Relaxed structures: EuBi2O4Cl

In EuBi2O4Cl, one Cl atom in 4 was replaced by Se or Br. All runs used one cell of 32 atoms, in which the atoms and the lattice relaxed.

EuBi2O4Cl (P4/mmm), spin-polarized, relaxed in PBEsol:
{"group": "P4/mmm", "cell": {"a": 3.872, "c": 8.901}, "sites": [["Bi", "2h", 0.5, 0.5, 0.2838], ["Cl", "1b", 0, 0, 0.5], ["Eu", "1a", 0, 0, 0], ["O", "4i", 0, 0.5, 0.1597]]}

Se substituting for Cl in EuBi2O4Cl (P4/mmm), 1 in 4, spin-polarized, relaxed in PBEsol:
{"group": "I4/mmm", "cell": {"a": 7.73, "c": 17.784}, "sites": [["Bi", "16m", 0.2469, 0.2469, 0.1074], ["Cl", "2b", 0, 0, 0.5], ["Cl", "4c", 0, 0.5, 0], ["Eu", "4d", 0, 0.5, 0.25], ["Eu", "4e", 0, 0, 0.2526], ["O", "16n", 0, 0.2496, 0.1719], ["O", "16n", 0, 0.2518, 0.3301], ["Se", "2a", 0, 0, 0]]}

Br substituting for Cl in EuBi2O4Cl (P4/mmm), 1 in 4, spin-polarized, relaxed in PBEsol:
{"group": "I4/mmm", "cell": {"a": 7.755, "c": 17.933}, "sites": [["Bi", "16m", 0.2491, 0.2491, 0.3907], ["Br", "2a", 0, 0, 0], ["Cl", "2b", 0, 0, 0.5], ["Cl", "4c", 0, 0.5, 0], ["Eu", "4d", 0, 0.5, 0.25], ["Eu", "4e", 0, 0, 0.2493], ["O", "16n", 0, 0.2498, 0.3287], ["O", "16n", 0, 0.2504, 0.1704]]}
